Relaxed structures: NaAgClBr

One point defect at a time was put into NaAgClBr: Br-on-Cl antisite; Na-on-Ag antisite; Br-on-Ag antisite. The perfect cell has 28 atoms. Its lattice was held, and the atoms relaxed.

A neutral Br-on-Cl antisite in NaAgClBr (R3m), 28-atom cell, relaxed in PBEsol (Quantum ESPRESSO):
{"group": "R3", "cell": {"a": 10.742, "c": 19.143}, "sites": [["Ag", "3a", 0, 0, 0.5029], ["Ag", "9b", 0.0508, 0.8075, 0.1683], ["Ag", "9b", 0.1434, 0.4302, 0.503], ["Br", "3a", 0, 0, 0.2463], ["Br", "3a", 0, 0, 0.7548], ["Br", "9b", 0.0485, 0.8105, 0.422], ["Br", "9b", 0.1442, 0.4262, 0.755], ["Cl", "9b", 0.0461, 0.8102, 0.9149], ["Cl", "9b", 0.1421, 0.4301, 0.2477], ["Na", "3a", 0, 0, 0.9946], ["Na", "9b", 0.0454, 0.8084, 0.66], ["Na", "9b", 0.1368, 0.4201, 0.9961]]}

A neutral Na-on-Ag antisite in NaAgClBr (R3m), 28-atom cell, relaxed in PBEsol (Quantum ESPRESSO):
{"group": "R3", "cell": {"a": 10.742, "c": 19.143}, "sites": [["Ag", "9b", 0.047, 0.8074, 0.8839], ["Ag", "9b", 0.1424, 0.4267, 0.2164], ["Br", "3a", 0, 0, 0.47], ["Br", "9b", 0.0477, 0.8071, 0.1335], ["Br", "9b", 0.1416, 0.4297, 0.4704], ["Cl", "3a", 0, 0, 0.9615], ["Cl", "9b", 0.0455, 0.8086, 0.6282], ["Cl", "9b", 0.1411, 0.4267, 0.9642], ["Na", "3a", 0, 0, 0.22], ["Na", "3a", 0, 0, 0.7081], ["Na", "9b", 0.0495, 0.8093, 0.3765], ["Na", "9b", 0.1437, 0.4281, 0.707]]}

A neutral Br-on-Ag antisite in NaAgClBr (R3m), 28-atom cell, relaxed in PBEsol (Quantum ESPRESSO):
28
Lattice="-4.0601 -4.6882 -6.3809 2.0301 -5.8603 6.3809 -6.0902 1.1721 6.3809" pbc="T T T"
Na -4.048 -4.702 -6.277
Cl -4.043 -4.967 -1.542
Na -5.964 -3.53 -0.32
Na -2.173 -3.391 -0.311
Na -4.119 -7.194 0.018
Br -4.272 -9.534 1.7
Br -0.162 -2.502 1.703
Br -4.137 -2.361 1.676
Br -6.17 -5.827 1.781
Br -2.39 -5.533 1.816
Br -1.191 -7.789 1.932
Br -7.889 -2.859 1.883
Ag -6.055 -8.226 3.26
Ag -2.074 -1.191 3.301
Ag -6.03 -1.037 3.328
Ag -8.311 -5.046 3.369
Ag -0.026 -4.713 3.354
Ag -4.272 -4.522 3.428
Cl -4.13 -6.999 4.763
Cl -2.097 -3.481 4.816
Cl -8.071 -7.132 4.855
Cl 0.173 -6.858 4.863
Cl -6.079 -3.338 4.86
Cl -4.062 0.011 4.858
Na -5.997 -5.707 6.045
Na -2.087 -5.893 6.201
Na -4.062 -2.294 6.376
Br -4.12 -4.686 8.099
